Relaxed structures: Hf2TiSnS8

In a sheet of Hf2TiSnS8, a fraction x of the Hf atoms was replaced by Zr. Every composition used one cell of 12 atoms with 2 of these sites, and the atoms and the in-plane lattice relaxed.

A sheet of Hf2TiSnS8, relaxed in PBEsol (GPAW):
12
Lattice="12.3956 0 0 0 3.5555 0 0 0 16.0027" pbc="T T F"
S 10.339 0 6.438
S 7.12 1.778 6.489
S 1.206 1.778 6.672
S 3.981 0 6.751
Hf 9.253 1.778 7.844
Sn 0.038 0 8.024
Hf 6.142 0 7.992
Ti 3.173 1.778 8.252
S 8.274 0 9.363
S 11.304 1.778 9.439
S 2.164 0 9.546
S 5.182 1.778 9.518

A sheet of Hf2TiSnS8, relaxed in PBE (VASP):
12
Lattice="12.5709 0 0 0 3.6023 0 0 0 16.0027" pbc="T T F"
S 10.469 0 6.445
S 7.226 1.801 6.496
S 4.053 0 6.746
S 1.217 1.801 6.664
Hf 9.382 1.801 7.853
Sn 0.037 0 8.021
Hf 6.23 0 7.988
Ti 3.22 1.801 8.251
S 8.384 0 9.363
S 11.465 1.801 9.443
S 2.201 0 9.544
S 5.256 1.801 9.512

A sheet of HfZrTiSnS8, relaxed in PBEsol (GPAW):
12
Lattice="12.4189 0 0 0 3.5633 0 0 0 16.1197" pbc="T T F"
S 10.361 0 6.516
S 7.163 1.782 6.546
S 1.204 1.782 6.74
S 3.969 0 6.813
Hf 9.277 1.782 7.926
Zr 6.15 0 8.041
Sn 0.035 0 8.091
Ti 3.171 1.782 8.318
S 8.295 0 9.434
S 11.334 1.782 9.512
S 2.169 0 9.61
S 5.177 1.782 9.578

A sheet of HfZrTiSnS8, relaxed in PBE (VASP):
12
Lattice="12.6048 0 0 0 3.6129 0 0 0 16.1197" pbc="T T F"
S 10.501 0 6.527
S 7.282 1.806 6.55
S 1.213 1.806 6.733
S 4.041 0 6.804
Hf 9.416 1.806 7.939
Zr 6.242 0 8.036
Sn 0.033 0 8.087
Ti 3.219 1.806 8.315
S 8.417 0 9.437
S 11.506 1.806 9.516
S 2.207 0 9.605
S 5.248 1.806 9.575

A sheet of Zr2TiSnS8, relaxed in PBEsol (GPAW) (doubtful):
12
Lattice="12.4411 0 0 0 3.5695 0 0 0 16.1228" pbc="T T F"
S 10.419 0 6.487
S 7.131 1.785 6.537
S 3.968 0 6.833
S 1.211 1.785 6.766
Zr 9.288 1.785 7.861
Sn 0.048 0 8.126
Zr 6.156 0 8.058
Ti 3.176 1.785 8.334
S 8.318 0 9.402
S 11.344 1.785 9.511
S 2.179 0 9.635
S 5.189 1.785 9.592
